Relaxed structures: SiC

In SiC, one C atom in 20 (site 3 of 5) was replaced by B, N or As. All runs used one cell of 40 atoms, in which the atoms and the lattice relaxed.

B substituting for C (site 3 of 5) in SiC (R3m), 1 in 20, relaxed in PBEsol (VASP):
{"group": "R3m", "cell": {"a": 6.172, "c": 38.062}, "sites": [["B", "3a", 0, 0, 0.9008], ["C", "3a", 0, 0, 0.0991], ["C", "3a", 0, 0, 0.3676], ["C", "3a", 0, 0, 0.5001], ["C", "3a", 0, 0, 0.6333], ["C", "9b", 0.0008, 0.5004, 0.3668], ["C", "9b", 0.1667, 0.3334, 0.2334], ["C", "9b", 0.1667, 0.3335, 0.4332], ["C", "9b", 0.1682, 0.3364, 0.8325], ["C", "9b", 0.1683, 0.3366, 0.9678], ["Si", "3a", 0, 0, 0.1486], ["Si", "3a", 0, 0, 0.4169], ["Si", "3a", 0, 0, 0.55], ["Si", "3a", 0, 0, 0.6833], ["Si", "3a", 0, 0, 0.9518], ["Si", "9b", 0.0002, 0.5001, 0.1497], ["Si", "9b", 0.0008, 0.5004, 0.4164], ["Si", "9b", 0.0013, 0.5006, 0.9503], ["Si", "9b", 0.1676, 0.3351, 0.0173], ["Si", "9b", 0.17, 0.34, 0.8821]]}

N substituting for C (site 3 of 5) in SiC (R3m), 1 in 20, relaxed in PBEsol (VASP):
{"group": "R3m", "cell": {"a": 6.155, "c": 37.661}, "sites": [["C", "3a", 0, 0, 0.1003], ["C", "3a", 0, 0, 0.3661], ["C", "3a", 0, 0, 0.5], ["C", "3a", 0, 0, 0.6335], ["C", "9b", 0.0001, 0.5, 0.0998], ["C", "9b", 0.0009, 0.5005, 0.6328], ["C", "9b", 0.0025, 0.5013, 0.5004], ["C", "9b", 0.1669, 0.3337, 0.6999], ["C", "9b", 0.1675, 0.3351, 0.2334], ["N", "3a", 0, 0, 0.9], ["Si", "3a", 0, 0, 0.1506], ["Si", "3a", 0, 0, 0.4163], ["Si", "3a", 0, 0, 0.5496], ["Si", "3a", 0, 0, 0.6837], ["Si", "3a", 0, 0, 0.9507], ["Si", "9b", 0.0006, 0.5003, 0.1499], ["Si", "9b", 0.001, 0.5005, 0.6834], ["Si", "9b", 0.1669, 0.3337, 0.7499], ["Si", "9b", 0.1673, 0.3346, 0.2837], ["Si", "9b", 0.1694, 0.3388, 0.8831]]}

As substituting for C (site 3 of 5) in SiC (R3m), 1 in 20, relaxed in PBEsol (VASP):
{"group": "R3m", "cell": {"a": 6.234, "c": 38.283}, "sites": [["As", "3a", 0, 0, 0.1007], ["C", "3a", 0, 0, 0.3663], ["C", "3a", 0, 0, 0.4999], ["C", "3a", 0, 0, 0.6319], ["C", "3a", 0, 0, 0.9017], ["C", "9b", 0.0039, 0.5019, 0.5022], ["C", "9b", 0.0045, 0.5023, 0.0995], ["C", "9b", 0.0063, 0.5031, 0.3647], ["C", "9b", 0.1668, 0.3337, 0.2336], ["C", "9b", 0.1673, 0.3346, 0.9664], ["Si", "3a", 0, 0, 0.0421], ["Si", "3a", 0, 0, 0.3163], ["Si", "3a", 0, 0, 0.4499], ["Si", "3a", 0, 0, 0.5828], ["Si", "3a", 0, 0, 0.8525], ["Si", "9b", 0.0003, 0.5001, 0.8505], ["Si", "9b", 0.0032, 0.5016, 0.3152], ["Si", "9b", 0.0525, 0.5263, 0.4537], ["Si", "9b", 0.1668, 0.3336, 0.3827], ["Si", "9b", 0.1673, 0.3346, 0.9168]]}
